Relaxed structures: Sr2AuIn3

In Sr2AuIn3, every Au atom was replaced by Cu, Pd or Cd. Each began in the structure of Sr2AuIn3, and the atoms and the lattice relaxed within its symmetry.

Sr2AuIn3 (Cm), relaxed in r2SCAN+SOC:
{"group": "Cm", "cell": {"a": 11.594, "b": 4.907, "c": 7.939, "beta": 131.96}, "sites": [["Au", "2a", 0.1199, 0.5, 0.413], ["In", "2a", 0.1158, 0.5, 0.7948], ["In", "2a", 0.2788, 0, 0.5879], ["In", "2a", 0.3021, 0, 0], ["Sr", "2a", 0.0002, 0, 0.0001], ["Sr", "2a", 0.4059, 0.5, 0.4012]]}

Sr2AuIn3 (Cm), relaxed in HISS:
{"group": "Cm", "cell": {"a": 11.605, "b": 4.92, "c": 7.94, "beta": 131.8}, "sites": [["Au", "2a", 0.1196, 0.5, 0.4094], ["In", "2a", 0.1157, 0.5, 0.8013], ["In", "2a", 0.2793, 0, 0.5863], ["In", "2a", 0.3002, 0, 0.9973], ["Sr", "2a", 0.4098, 0.5, 0.4047], ["Sr", "2a", 0.498, 0.5, 0.9981]]}

Sr2CuIn3 (Cm), relaxed in PBEsol:
{"group": "Cm", "cell": {"a": 11.373, "b": 4.835, "c": 7.855, "beta": 132.68}, "sites": [["Cu", "2a", 0.1215, 0.5, 0.43], ["In", "2a", 0.1165, 0.5, 0.7853], ["In", "2a", 0.2706, 0, 0.5789], ["In", "2a", 0.3141, 0, 0.0154], ["Sr", "2a", 0.0007, 0, 0.991], ["Sr", "2a", 0.3993, 0.5, 0.3966]]}

Sr2CuIn3 (Cm), relaxed in r2SCAN+SOC:
{"group": "Cm", "cell": {"a": 11.561, "b": 4.869, "c": 7.957, "beta": 132.73}, "sites": [["Cu", "2a", 0.1213, 0.5, 0.4294], ["In", "2a", 0.1168, 0.5, 0.7879], ["In", "2a", 0.271, 0, 0.5786], ["In", "2a", 0.3118, 0, 0.0117], ["Sr", "2a", 0.402, 0.5, 0.3985], ["Sr", "2a", 0.4999, 0.5, 0.9911]]}

Sr2CuIn3 (Cm), relaxed in HSE06:
{"group": "Cm", "cell": {"a": 11.589, "b": 4.898, "c": 7.955, "beta": 132.1}, "sites": [["Cu", "2a", 0.1207, 0.5, 0.4231], ["In", "2a", 0.1159, 0.5, 0.7937], ["In", "2a", 0.2733, 0, 0.579], ["In", "2a", 0.308, 0, 0.0074], ["Sr", "2a", 0.4061, 0.5, 0.4014], ["Sr", "2a", 0.4987, 0.5, 0.9925]]}

Sr2CuIn3 (Cm), relaxed in HISS:
{"group": "Cm", "cell": {"a": 11.564, "b": 4.885, "c": 7.948, "beta": 132.1}, "sites": [["Cu", "2a", 0.1203, 0.5, 0.4214], ["In", "2a", 0.1158, 0.5, 0.7963], ["In", "2a", 0.2744, 0, 0.5797], ["In", "2a", 0.3062, 0, 0.0041], ["Sr", "2a", 0.4077, 0.5, 0.4025], ["Sr", "2a", 0.4983, 0.5, 0.9931]]}

Sr2PdIn3 (Cm), relaxed in PBEsol:
{"group": "Cm", "cell": {"a": 11.203, "b": 4.799, "c": 7.823, "beta": 130.31}, "sites": [["In", "2a", 0.1208, 0.5, 0.7823], ["In", "2a", 0.2714, 0, 0.5889], ["In", "2a", 0.3136, 0, 0.0127], ["Pd", "2a", 0.1134, 0.5, 0.4157], ["Sr", "2a", 0.01, 0, 0.004], ["Sr", "2a", 0.3935, 0.5, 0.3935]]}

Sr2PdIn3 (Cm), relaxed in r2SCAN+SOC:
{"group": "Cm", "cell": {"a": 11.365, "b": 4.828, "c": 7.915, "beta": 130.18}, "sites": [["In", "2a", 0.1226, 0.5, 0.7834], ["In", "2a", 0.2703, 0, 0.5888], ["In", "2a", 0.3129, 0, 0.0113], ["Pd", "2a", 0.1124, 0.5, 0.4152], ["Sr", "2a", 0.0101, 0, 0.0039], ["Sr", "2a", 0.3944, 0.5, 0.3945]]}

Sr2PdIn3 (Cm), relaxed in HSE06:
{"group": "Cm", "cell": {"a": 11.404, "b": 4.828, "c": 7.928, "beta": 129.75}, "sites": [["In", "2a", 0.1231, 0.5, 0.7824], ["In", "2a", 0.2706, 0, 0.5913], ["In", "2a", 0.3128, 0, 0.011], ["Pd", "2a", 0.1109, 0.5, 0.4124], ["Sr", "2a", 0.0115, 0, 0.0062], ["Sr", "2a", 0.3938, 0.5, 0.3938]]}

Sr2PdIn3 (Cm), relaxed in HISS:
{"group": "Cm", "cell": {"a": 11.37, "b": 4.814, "c": 7.913, "beta": 129.63}, "sites": [["In", "2a", 0.1235, 0.5, 0.7833], ["In", "2a", 0.2714, 0, 0.5927], ["In", "2a", 0.3112, 0, 0.0083], ["Pd", "2a", 0.1103, 0.5, 0.4114], ["Sr", "2a", 0.0118, 0, 0.0073], ["Sr", "2a", 0.3945, 0.5, 0.3941]]}

Sr2CdIn3 (Cm), relaxed in PBEsol:
{"group": "Cm", "cell": {"a": 11.682, "b": 5.002, "c": 8.007, "beta": 133.17}, "sites": [["Cd", "2a", 0.1199, 0.5, 0.4237], ["In", "2a", 0.1143, 0.5, 0.8008], ["In", "2a", 0.2874, 0, 0.5892], ["In", "2a", 0.2949, 0, 0.9869], ["Sr", "2a", 0.411, 0.5, 0.4056], ["Sr", "2a", 0.4951, 0.5, 0.9909]]}

Sr2CdIn3 (Cm), relaxed in r2SCAN+SOC:
{"group": "Cm", "cell": {"a": 11.848, "b": 5.042, "c": 8.132, "beta": 133.3}, "sites": [["Cd", "2a", 0.38, 0, 0.1847], ["In", "2a", 0.2056, 0.5, 0.3959], ["In", "2a", 0.2122, 0.5, 0.0139], ["In", "2a", 0.3861, 0, 0.5734], ["Sr", "2a", 0.0049, 0, 0.0006], ["Sr", "2a", 0.0886, 0, 0.5832]]}

Sr2CdIn3 (Cm), relaxed in HSE06:
{"group": "Cm", "cell": {"a": 11.876, "b": 5.066, "c": 8.157, "beta": 133.28}, "sites": [["Cd", "2a", 0.3799, 0, 0.1851], ["In", "2a", 0.2061, 0.5, 0.3952], ["In", "2a", 0.2118, 0.5, 0.0143], ["In", "2a", 0.386, 0, 0.5728], ["Sr", "2a", 0.0043, 0, 0.0003], ["Sr", "2a", 0.0892, 0, 0.584]]}

Sr2CdIn3 (Cm), relaxed in HISS:
{"group": "Cm", "cell": {"a": 11.847, "b": 5.047, "c": 8.147, "beta": 133.33}, "sites": [["Cd", "2a", 0.38, 0, 0.1854], ["In", "2a", 0.2064, 0.5, 0.3948], ["In", "2a", 0.2115, 0.5, 0.0141], ["In", "2a", 0.386, 0, 0.5732], ["Sr", "2a", 0.0044, 0, 0.0005], ["Sr", "2a", 0.089, 0, 0.5837]]}

Sr2CuIn3 (Cm), held on the lattice of Sr2AuIn3, relaxed in r2SCAN:
{"group": "Cm", "cell": {"a": 11.614, "b": 4.915, "c": 7.95, "beta": 131.94}, "sites": [["Cu", "2a", 0.1211, 0.5, 0.429], ["In", "2a", 0.1176, 0.5, 0.788], ["In", "2a", 0.2703, 0, 0.5779], ["In", "2a", 0.3114, 0, 0.0119], ["Sr", "2a", 0.4029, 0.5, 0.3993], ["Sr", "2a", 0.4993, 0.5, 0.9909]]}

Sr2CuIn3 (Cm), held on the lattice of Sr2AuIn3, relaxed in PBEsol:
{"group": "Cm", "cell": {"a": 11.438, "b": 4.889, "c": 7.827, "beta": 131.85}, "sites": [["Cu", "2a", 0.1212, 0.5, 0.4284], ["In", "2a", 0.1176, 0.5, 0.7868], ["In", "2a", 0.2698, 0, 0.5776], ["In", "2a", 0.3136, 0, 0.0158], ["Sr", "2a", 0.4012, 0.5, 0.3985], ["Sr", "2a", 0.4993, 0.5, 0.9901]]}

Sr2CuIn3 (Cm), held on the lattice of Sr2AuIn3, relaxed in r2SCAN+SOC:
{"group": "Cm", "cell": {"a": 11.594, "b": 4.906, "c": 7.938, "beta": 131.96}, "sites": [["Cu", "2a", 0.1213, 0.5, 0.4287], ["In", "2a", 0.1175, 0.5, 0.7887], ["In", "2a", 0.2705, 0, 0.5777], ["In", "2a", 0.3112, 0, 0.0116], ["Sr", "2a", 0.4031, 0.5, 0.3995], ["Sr", "2a", 0.4992, 0.5, 0.9909]]}

Sr2CuIn3 (Cm), held on the lattice of Sr2AuIn3, relaxed in HSE06:
{"group": "Cm", "cell": {"a": 11.629, "b": 4.937, "c": 7.948, "beta": 131.74}, "sites": [["Cu", "2a", 0.1211, 0.5, 0.4234], ["In", "2a", 0.1162, 0.5, 0.7943], ["In", "2a", 0.273, 0, 0.5782], ["In", "2a", 0.3077, 0, 0.0074], ["Sr", "2a", 0.4068, 0.5, 0.4022], ["Sr", "2a", 0.4979, 0.5, 0.9917]]}

Sr2CuIn3 (Cm), held on the lattice of Sr2AuIn3, relaxed in HISS:
{"group": "Cm", "cell": {"a": 11.604, "b": 4.921, "c": 7.942, "beta": 131.81}, "sites": [["Cu", "2a", 0.1209, 0.5, 0.4217], ["In", "2a", 0.116, 0.5, 0.7968], ["In", "2a", 0.2741, 0, 0.579], ["In", "2a", 0.3058, 0, 0.0041], ["Sr", "2a", 0.4084, 0.5, 0.4033], ["Sr", "2a", 0.4974, 0.5, 0.9922]]}
